Computed properties of ScCu3Ga2 (P63/mmc)

The starting structure is a calculated one from the Alexandria database (agm003435431).

r2SCAN: meta-GGA DFT (our DFT code), gave the structure
HSE06: hybrid DFT (our DFT code), at the r2SCAN geometry
PBEsol: plane-wave DFT (our DFT code), relaxed for itself
MACE-MPA-0: machine-learned potential, relaxed for itself

Computing times, on virtual CPUs of a shared AMD EPYC server
Method | k-points | One run
r2SCAN (our DFT code) | 10×10×3 | 58 s on 1 CPU
r2SCAN (VASP) | 10×10×3 | not given
PBEsol (our DFT code) | 10×10×3 | 32 s on 1 CPU
r2SCAN (our DFT code, second run) | 10×10×3 | 32 s on 1 CPU
HSE06 (our DFT code) | 10×10×3 | 90 s on 12 CPUs
HISS (our DFT code) | 10×10×3 | 1.7 min on 12 CPUs
MACE-MPA-0 | n/a | under 1 s on 1 CPU
One run is the wall time to compute the 12-atom cell from scratch, at fixed geometry with those k-points, plus any analysis of its bands, orbitals and charges, which differs between methods.

HSE06 tends to make a metal's bands too wide and its moments too large, so a GGA is often nearer to measurement. The density of states is a broadened average over interpolated bands, and can be 20% or more from the value at the Fermi level itself.

The crystal is hexagonal (P63/mmc). Its primitive cell in extended XYZ format, in Å:
12
Lattice="4.1337 0 0 -2.0668 3.5799 0 0 0 11.6879" pbc="T T T"
Sc 0 0 2.922
Sc 0 0 8.766
Cu 0 0 0
Cu 0 0 5.844
Cu 0 2.387 1.595
Cu 2.067 1.193 10.093
Cu 2.067 1.193 7.439
Cu 0 2.387 4.249
Ga 0 2.387 6.856
Ga 2.067 1.193 4.832
Ga 2.067 1.193 1.012
Ga 0 2.387 10.676

Property | r2SCAN | HSE06 | PBEsol | MACE-MPA-0
Formation energy (eV/atom) | −0.324 | n/a | −0.331 | −0.309
Volume per atom (Å³) | 14.41 | n/a | 14.17 | 14.81
Bulk modulus (GPa) | n/a | n/a | 121 | 101
Density of states within 0.4 eV of E_F (states/eV per atom) | 0.33 | 0.28 | 0.38 | n/a
Shear modulus (GPa) | n/a | n/a | 55 | 36
Debye temperature from elasticity (K) | n/a | n/a | 375 | 307
Highest phonon at Γ (cm⁻¹) | n/a | n/a | 237 | 208

It has no band gap in r2SCAN. It has none in HSE06 or HISS either.

At 0 K, PBEsol finds no imaginary vibration at the zone centre.